Relaxed structures: GeSi7

One point defect at a time was put into GeSi7: Si interstitial; Li interstitial; Cu interstitial. The perfect cell has 32 atoms. Its lattice was held, and the atoms relaxed.

A neutral Si interstitial in GeSi7 (P-43m), 32-atom cell, spin-polarized, relaxed in PBEsol (Quantum ESPRESSO):
{"group": "I-42m", "cell": {"a": 10.914, "c": 10.914}, "sites": [["Ge", "4d", 0, 0.5, 0.25], ["Ge", "4e", 0, 0, 0.2545], ["Si", "2a", 0, 0, 0], ["Si", "8f", 0, 0.2514, 0], ["Si", "8g", 0, 0.2505, 0.5], ["Si", "8i", 0.1275, 0.1275, 0.3781], ["Si", "8i", 0.1324, 0.1324, 0.871], ["Si", "8i", 0.245, 0.245, 0.2443], ["Si", "16j", 0.1256, 0.3739, 0.6231]]}

A neutral Li interstitial in GeSi7 (P-43m), 32-atom cell, relaxed in PBEsol (Quantum ESPRESSO):
{"group": "I-42m", "cell": {"a": 10.914, "c": 10.914}, "sites": [["Ge", "4d", 0, 0.5, 0.25], ["Ge", "4e", 0, 0, 0.2512], ["Li", "2a", 0, 0, 0], ["Si", "8f", 0, 0.251, 0], ["Si", "8g", 0, 0.25, 0.5], ["Si", "8i", 0.1262, 0.1262, 0.3771], ["Si", "8i", 0.131, 0.131, 0.8722], ["Si", "8i", 0.2467, 0.2467, 0.2467], ["Si", "16j", 0.1258, 0.3739, 0.6233]]}

A neutral Cu interstitial in GeSi7 (P-43m), 32-atom cell, relaxed in PBEsol (Quantum ESPRESSO):
{"group": "I-42m", "cell": {"a": 10.914, "c": 10.914}, "sites": [["Cu", "2a", 0, 0, 0], ["Ge", "4d", 0, 0.5, 0.25], ["Ge", "4e", 0, 0, 0.2533], ["Si", "8f", 0, 0.2503, 0], ["Si", "8g", 0, 0.2506, 0.5], ["Si", "8i", 0.127, 0.127, 0.3778], ["Si", "8i", 0.1295, 0.1295, 0.8729], ["Si", "8i", 0.2474, 0.2474, 0.2467], ["Si", "16j", 0.1258, 0.374, 0.1231]]}
